Tetragonal MgCd3Se2S2 from first principles

This crystal was built from CdS (F-43m) by replacing 25% of the Cd by Mg in an ordered pattern, then making a 2 + 2 superlattice of S and Se (001) planes.

Method
PBE: plane-wave DFT (VASP), gave the structure
HSE06@PBE: hybrid DFT (GPAW), at the PBE geometry
MACE-MPA-0: machine-learned potential, relaxed for itself

Computing times, on virtual CPUs of a shared server
Method | k-points | One run
PBE (VASP) | 4×4×2 | not given
HSE06@PBE (GPAW) | 3×3×1 | 1.8 min on 4 CPUs
MACE-MPA-0 | n/a | under 1 s on 1 CPU
One run is the wall time to compute the 16-atom cell from scratch, at fixed geometry with those k-points, plus any analysis of its bands, orbitals and charges, which differs between methods.

The formation energy's elemental references include the S8 molecule.

Structure
The crystal is tetragonal (P-42m). Its primitive cell in POSCAR format:
MgCd3Se2S2
1.0
6.0111 0 0
0 6.0111 0
0 0 12.0028
Se S Mg Cd
4 4 2 6
Direct
0.2425 0.2425 0.1156
0.7575 0.2425 0.3844
0.7575 0.7575 0.1156
0.2425 0.7575 0.3844
0.2444 0.2444 0.6282
0.7556 0.2444 0.8718
0.7556 0.7556 0.6282
0.2444 0.7556 0.8718
0 0 0.9847
0 0 0.5153
0.5 0 0.25
0.5 0 0.75
0.5 0.5 0.9895
0.5 0.5 0.5105
0 0.5 0.25
0 0.5 0.75

Properties
Band gap (eV): PBE gives 1.18, HSE06@PBE gives 1.99
Formation energy (eV/atom): PBE gives −0.798, MACE-MPA-0 gives −0.807
Volume per atom (Å³): PBE gives 27.11, MACE-MPA-0 gives 27.43
Bulk modulus (GPa): MACE-MPA-0 gives 45
Harmonic-mean electron mass (m_e): PBE gives 0.129
Harmonic-mean hole mass (m_e): PBE gives 0.34

In PBE the gap is direct in this ordered cell; the valence edge is mainly Se p; the conduction edge is mainly Cd s and S s.

Stability
At 0 K, MACE-MPA-0 finds no imaginary vibration in a supercell of 64 atoms.